Relaxed structures: SnGe3Se2Te2

Films of SnGe3Se2Te2 with (010) faces were cut to different thicknesses. Each has the bulk's composition, and bare surfaces. Indices refer to the conventional cell of the ordered crystal (Cm). The in-plane lattice was held at the bulk's, and all atoms relaxed.

The (010) surface of SnGe3Se2Te2 (Cm), 4.1 Å film, relaxed in PBEsol:
16
Lattice="7.3069 0.0174 0 -2.5046 13.3496 0 0 0 15.0598" pbc="T T F"
Te 0.947 8.302 6.386
Te 5.967 1.633 6.5
Se -1.361 11.743 6.544
Sn 3.591 10.151 6.552
Ge 3.573 0.087 6.782
Se 3.378 5.031 6.751
Ge 6.021 6.609 6.823
Ge 1.178 3.525 6.912
Ge -0.074 10.2 8.147
Ge 4.769 13.284 8.237
Ge 2.321 6.762 8.278
Se 2.126 11.706 8.309
Sn 4.843 3.476 8.507
Se -0.109 5.068 8.516
Te 4.715 8.307 8.56
Te 2.199 1.627 8.674

The (010) surface of SnGe3Se2Te2 (Cm), 6.2 Å film, relaxed in PBEsol:
24
Lattice="7.3069 0.0174 0 -2.5046 13.3496 0 0 0 17.1196" pbc="T T F"
Te 5.871 1.545 6.442
Sn 3.698 10.338 6.441
Te 0.88 8.292 6.509
Ge 1.313 3.639 6.729
Se 3.21 5.016 6.659
Ge -1.126 6.734 6.71
Se -1.448 11.69 6.704
Ge 1.333 13.353 6.712
Te 2.271 1.59 8.56
Sn 4.731 3.403 8.56
Se -0.109 5.063 8.56
Ge 2.184 6.664 8.56
Te 4.63 8.337 8.56
Ge -0.328 10.095 8.56
Se 2.234 11.632 8.56
Ge 4.681 13.257 8.56
Ge 1.313 3.639 10.39
Ge -1.126 6.734 10.41
Se -1.448 11.69 10.416
Ge 1.333 13.353 10.408
Se 3.21 5.016 10.461
Te 0.88 8.292 10.61
Te 5.871 1.545 10.677
Sn 3.698 10.338 10.679

The (010) surface of SnGe3Se2Te2 (Cm), 8.2 Å film, relaxed in PBEsol:
32
Lattice="7.3069 0.0174 0 -2.5046 13.3496 0 0 0 19.1794" pbc="T T F"
Te 5.954 1.558 6.364
Te 0.936 8.314 6.4
Se 3.3 5.047 6.528
Sn 3.581 10.266 6.571
Se -1.391 11.724 6.579
Ge 3.645 0.044 6.759
Ge 1.207 3.597 6.786
Ge -1.173 6.579 6.782
Ge 2.308 6.687 8.227
Ge -0.11 10.177 8.215
Ge 4.753 13.34 8.24
Sn 4.816 3.482 8.295
Se -0.073 5.027 8.539
Te 4.702 8.266 8.474
Se 2.111 11.722 8.451
Te 2.214 1.663 8.556
Te 0.961 8.338 10.624
Se -1.325 11.702 10.64
Te 5.954 1.592 10.705
Se 3.363 5.048 10.728
Ge 6.006 6.666 10.939
Sn 3.563 10.156 10.884
Ge 3.56 0.013 10.952
Ge 1.142 3.502 10.964
Ge 2.392 6.719 12.42
Ge -0.045 10.271 12.393
Ge -2.426 13.253 12.398
Sn 4.833 3.591 12.609
Se -0.139 5.049 12.601
Se 2.048 11.721 12.651
Te 2.188 1.639 12.779
Te 4.701 8.232 12.815

The (010) surface of SnGe3Se2Te2 (Cm), 10.3 Å film, relaxed in PBEsol:
40
Lattice="7.3069 0.0174 0 -2.5046 13.3496 0 0 0 21.2392" pbc="T T F"
Te 5.928 1.525 6.429
Te 0.907 8.318 6.509
Sn 3.632 10.295 6.509
Se 3.205 5.048 6.614
Ge 3.743 0.025 6.697
Ge 1.238 3.646 6.742
Ge -1.107 6.622 6.725
Se -1.44 11.69 6.691
Sn 4.772 3.463 8.431
Ge 2.243 6.68 8.445
Ge 4.72 13.299 8.425
Te 2.242 1.633 8.534
Te 4.698 8.257 8.476
Ge -0.202 10.143 8.453
Se 2.134 11.703 8.473
Se -0.084 5.042 8.571
Ge 3.701 0.065 10.62
Te 5.883 1.58 10.62
Ge 1.342 3.591 10.62
Se 3.294 5.031 10.62
Ge -1.136 6.737 10.62
Te 0.938 8.334 10.62
Sn 3.677 10.267 10.62
Se -1.41 11.666 10.62
Te 2.242 1.633 12.705
Se -0.084 5.042 12.669
Sn 4.772 3.463 12.808
Ge 2.243 6.68 12.795
Te 4.698 8.257 12.764
Ge -0.202 10.143 12.786
Se 2.134 11.703 12.766
Ge 4.72 13.299 12.814
Ge 3.743 0.025 14.542
Ge 1.238 3.646 14.497
Ge -1.107 6.622 14.515
Se -1.44 11.69 14.548
Se 3.205 5.048 14.626
Te 0.907 8.318 14.73
Sn 3.632 10.295 14.73
Te 5.928 1.525 14.81
